Relaxed structures: Ti6InBi

One point defect at a time was put into Ti6InBi: Ti-on-In antisite; Bi vacancy. The perfect cell has 32 atoms. Its lattice was held, and the atoms relaxed.

Ti6InBi (Pm-3), relaxed in r2SCAN+SOC:
{"group": "Pm-3", "cell": {"a": 5.261}, "sites": [["Bi", "1b", 0.5, 0.5, 0.5], ["In", "1a", 0, 0, 0], ["Ti", "6f", 0, 0.5, 0.2465]]}

A neutral Ti-on-In antisite in Ti6InBi (Pm-3), 32-atom cell, relaxed in r2SCAN:
{"group": "Im-3", "cell": {"a": 10.526}, "sites": [["Bi", "8c", 0.25, 0.25, 0.25], ["In", "6b", 0, 0, 0.5], ["Ti", "2a", 0, 0, 0], ["Ti", "24g", 0, 0.2384, 0.1239], ["Ti", "24g", 0, 0.2515, 0.3793]]}

A neutral Ti-on-In antisite in Ti6InBi (Pm-3), 32-atom cell, relaxed in PBEsol:
{"group": "Im-3", "cell": {"a": 10.426}, "sites": [["Bi", "8c", 0.25, 0.25, 0.25], ["In", "6b", 0, 0, 0.5], ["Ti", "2a", 0, 0, 0], ["Ti", "24g", 0, 0.2395, 0.1237], ["Ti", "24g", 0, 0.2515, 0.3792]]}

A neutral Ti-on-In antisite in Ti6InBi (Pm-3), 32-atom cell, relaxed in r2SCAN+SOC:
{"group": "Im-3", "cell": {"a": 10.521}, "sites": [["Bi", "8c", 0.25, 0.25, 0.25], ["In", "6b", 0, 0, 0.5], ["Ti", "2a", 0, 0, 0], ["Ti", "24g", 0, 0.2385, 0.1239], ["Ti", "24g", 0, 0.2515, 0.3793]]}

A neutral Bi vacancy in Ti6InBi (Pm-3), 32-atom cell, relaxed in r2SCAN:
{"group": "Im-3", "cell": {"a": 10.526}, "sites": [["Bi", "6b", 0, 0, 0.5], ["In", "8c", 0.25, 0.25, 0.25], ["Ti", "24g", 0, 0.1231, 0.2458], ["Ti", "24g", 0, 0.3705, 0.2501]]}

A neutral Bi vacancy in Ti6InBi (Pm-3), 32-atom cell, relaxed in PBEsol:
{"group": "Im-3", "cell": {"a": 10.426}, "sites": [["Bi", "6b", 0, 0, 0.5], ["In", "8c", 0.25, 0.25, 0.25], ["Ti", "24g", 0, 0.1231, 0.2444], ["Ti", "24g", 0, 0.3703, 0.2502]]}

A neutral Bi vacancy in Ti6InBi (Pm-3), 32-atom cell, relaxed in r2SCAN+SOC:
{"group": "Im-3", "cell": {"a": 10.521}, "sites": [["Bi", "6b", 0, 0, 0.5], ["In", "8c", 0.25, 0.25, 0.25], ["Ti", "24g", 0, 0.1231, 0.2458], ["Ti", "24g", 0, 0.3705, 0.2502]]}
